Crystal record: Hf3WC4 (R-3m)

The starting structure is that of WTi3C4 (R-3m), with Ti replaced by Hf.

Method
We optimised the atoms and lattice with plane-wave PBE in VASP, keeping the symmetry. For comparison we relaxed it with the machine-learned potential SevenNet-0.

Computing times, on virtual CPUs of a shared server
Method | k-points | One run
PBE (VASP) | 12×12×12 | 4 min on 2 CPUs
SevenNet-0 | n/a | under 1 s on 1 CPU
One run is the wall time to compute the 8-atom cell from scratch, at fixed geometry with those k-points, plus any analysis of its bands, orbitals and charges, which differs between methods.

The density of states is a broadened average over interpolated bands, and can be 20% or more from the value at the Fermi level itself. The formation energy's elemental references include diamond-cubic C. The k-mesh alone can make changes of about 3% in the density of states, so its trend here is hardly resolved.

Structure
The crystal is trigonal (R-3m). Its primitive cell in extended XYZ format, in Å:
8
Lattice="0.4873 -2.7561 -1.6159 0 0 3.2318 -10.2283 -2.756 -1.6159" pbc="T T T"
C -6.37 -2.074 1.616
C -8.876 -3.464 0
C -0.865 -2.048 0
C -3.371 -3.438 -1.616
Hf -2.373 -1.367 1.616
Hf -4.87 -2.756 0
Hf -7.368 -4.145 -1.616
W 0 0 0

Properties
Formation energy (eV/atom): PBE gives −0.757, SevenNet-0 gives −0.762
Volume per atom (Å³): PBE gives 11.93, SevenNet-0 gives 11.96
Bulk modulus (GPa): SevenNet-0 gives 273
Density of states at E_F (states/eV per atom): PBE gives 0.21

It has no band gap in PBE, and the states at the Fermi level are mainly W d, C p and Hf d.

Stability
At 0 K, SevenNet-0 finds a vibration that is very soft or unstable.